Relaxed structures: TaNO

Films of TaNO with (001) faces were cut to different thicknesses. Each has the bulk's composition, and bare surfaces. The in-plane lattice was held at the bulk's, and all atoms relaxed.

TaNO (C2/m), relaxed in PBE (Quantum ESPRESSO):
{"group": "C2/m", "cell": {"a": 13.158, "b": 3.89, "c": 6.755, "beta": 107.65}, "sites": [["N", "4i", 0.0542, 0.5, 0.8627], ["N", "4i", 0.2414, 0, 0.8523], ["O", "4i", 0.1342, 0, 0.2102], ["O", "4i", 0.1402, 0.5, 0.5068], ["Ta", "4i", 0.1024, 0.5, 0.2069], ["Ta", "4i", 0.1889, 0.5, 0.806]]}

The (001) surface of TaNO (C2/m), 6.4 Å film, relaxed in PBE (Quantum ESPRESSO):
12
Lattice="3.8899 0 0 -1.945 6.5788 0 0 0 17.6684" pbc="T T F"
N 1.945 3.009 6.468
N 0 5.583 6.469
O 0 1.22 6.791
Ta 0 3.723 6.825
Ta 1.945 0.879 7.045
O 0 3.717 8.743
O 1.945 0.815 8.925
Ta 0 3.653 10.624
Ta 1.945 0.809 10.843
O 1.945 3.312 10.878
N 0 1.523 11.201
N 0 5.528 11.199

The (001) surface of TaNO (C2/m), 12.9 Å film, relaxed in PBE (Quantum ESPRESSO):
24
Lattice="3.8899 0 0 -1.945 6.5788 0 0 0 24.1096" pbc="T T F"
N 1.945 3.014 6.483
N 0 5.58 6.464
O 0 1.227 6.773
Ta 0 3.725 6.854
Ta 1.945 0.882 7.015
O 0 3.747 8.772
O 1.945 0.805 8.898
O 1.945 3.2 10.696
Ta 0 3.618 10.688
Ta 1.945 0.826 10.835
N 0 1.431 11.103
N 0 5.524 11.181
N 0 3.54 12.928
N 1.945 1.054 13.007
Ta 0 1.66 13.275
Ta 0 5.446 13.422
O 1.945 5.864 13.413
O 0 1.68 15.212
O 0 5.317 15.337
Ta 0 1.603 17.095
O 1.945 1.258 17.336
Ta 0 5.339 17.256
N 0 3.484 17.646
N 1.945 6.05 17.627

The (001) surface of TaNO (C2/m), 19.3 Å film, relaxed in PBE (Quantum ESPRESSO):
36
Lattice="3.8899 0 0 -1.945 6.5788 0 0 0 30.5507" pbc="T T F"
N 1.945 3.018 6.482
N 0 5.583 6.466
O 0 1.231 6.77
Ta 0 3.728 6.853
Ta 1.945 0.886 7.015
O 0 3.746 8.773
O 1.945 0.812 8.897
O 1.945 3.205 10.698
Ta 0 3.612 10.685
Ta 1.945 0.836 10.837
N 0 1.439 11.099
N 0 5.526 11.177
N 0 3.538 12.934
N 1.945 1.061 13.003
Ta 0 1.658 13.309
Ta 0 5.446 13.383
O 1.945 5.87 13.411
O 0 1.683 15.231
O 0 5.334 15.32
O 1.945 1.147 17.139
Ta 0 1.571 17.167
Ta 0 5.36 17.242
N 1.945 5.957 17.548
N 0 3.479 17.617
N 0 1.491 19.373
N 0 5.578 19.452
Ta 1.945 6.181 19.714
Ta 0 3.405 19.865
O 1.945 3.813 19.852
O 1.945 6.205 21.654
O 0 3.271 21.778
Ta 1.945 6.131 23.535
Ta 0 3.289 23.698
O 0 5.786 23.78
N 0 1.434 24.085
N 1.945 3.999 24.068
